Au3CuBi4 (P2/m)

Au3CuBi4 was derived from Au3CuSn4 (P2/m; itself made from AuSn by substitution) by replacing Sn by Bi.

We optimised the atoms and lattice with plane-wave PBEsol in GPAW, keeping the symmetry. For comparison we relaxed it with the machine-learned potential PET-MAD-S 1.6.

Computing times, on virtual CPUs of a shared Intel Xeon server
Method | k-points | One run
PBEsol (GPAW) | 7×8×5 | 2.4 min on 8 CPUs
r2SCAN (VASP) | 7×8×5 | not given
PET-MAD-S 1.6 | n/a | under 1 s on 1 CPU
One run is the wall time to compute the 8-atom cell from scratch, at fixed geometry with those k-points, plus any analysis of its bands, orbitals and charges, which differs between methods.

The density of states is a broadened average over interpolated bands, and can be 20% or more from the value at the Fermi level itself.

The crystal is monoclinic (P2/m). Its primitive cell in POSCAR format:
Au3CuBi4
1.0
-0.0532 0 -5.4538
0 -4.4958 0
-7.8625 0 -0.0072
Cu Bi Au
1 4 3
Direct
0.5 0 0
0.2657 0.5 0.8409
0.7448 0 0.677
0.2552 0 0.323
0.7343 0.5 0.1591
0 0 0
0.5 0.5 0.5
0 0.5 0.5

Property | Method and value
Formation energy (eV/atom) | PBEsol gives −0.033, PET-MAD-S 1.6 gives 0.031
Volume per atom (Å³) | PBEsol gives 24.10, PET-MAD-S 1.6 gives 24.68
Bulk modulus (GPa) | PET-MAD-S 1.6 gives 78
Density of states at E_F (states/eV per atom) | PBEsol gives 0.41

It has no band gap in PBEsol.

At 0 K, PET-MAD-S 1.6 finds no imaginary vibration in a supercell of 64 atoms.